Relaxed structures: ZnS

Superlattices of ZnS and ZnSe were built with (0001) interfaces. Each has n planes of S and then n of Se, and n was varied. Each stands free: its atoms and lattice relaxed, so the two kinds of layer share one in-plane lattice. The two pure crystals are given unstrained, in the same structure.

Zn2SeS (P3m1), 2 + 2 superlattice, relaxed in r2SCAN (VASP):
{"group": "P3m1", "cell": {"a": 3.903, "c": 12.802}, "sites": [["S", "1a", 0, 0, 0.6827], ["S", "1c", "2/3", "1/3", 0.4432], ["Se", "1a", 0, 0, 0.1912], ["Se", "1b", "1/3", "2/3", 0.9316], ["Zn", "1a", 0, 0, 0.0005], ["Zn", "1a", 0, 0, 0.5003], ["Zn", "1b", "1/3", "2/3", 0.7396], ["Zn", "1c", "2/3", "1/3", 0.2609]]}

Zn2SeS (P3m1), 4 + 4 superlattice, relaxed in r2SCAN (VASP):
{"group": "P3m1", "cell": {"a": 3.903, "c": 25.601}, "sites": [["S", "1a", 0, 0, 0.0964], ["S", "1a", 0, 0, 0.3363], ["S", "1b", "1/3", "2/3", 0.9766], ["S", "1c", "2/3", "1/3", 0.2166], ["Se", "1a", 0, 0, 0.5906], ["Se", "1a", 0, 0, 0.8507], ["Se", "1b", "1/3", "2/3", 0.4607], ["Se", "1c", "2/3", "1/3", 0.7208], ["Zn", "1a", 0, 0, 0.0052], ["Zn", "1a", 0, 0, 0.2451], ["Zn", "1a", 0, 0, 0.4952], ["Zn", "1a", 0, 0, 0.7553], ["Zn", "1b", "1/3", "2/3", 0.3647], ["Zn", "1b", "1/3", "2/3", 0.8855], ["Zn", "1c", "2/3", "1/3", 0.1251], ["Zn", "1c", "2/3", "1/3", 0.6251]]}
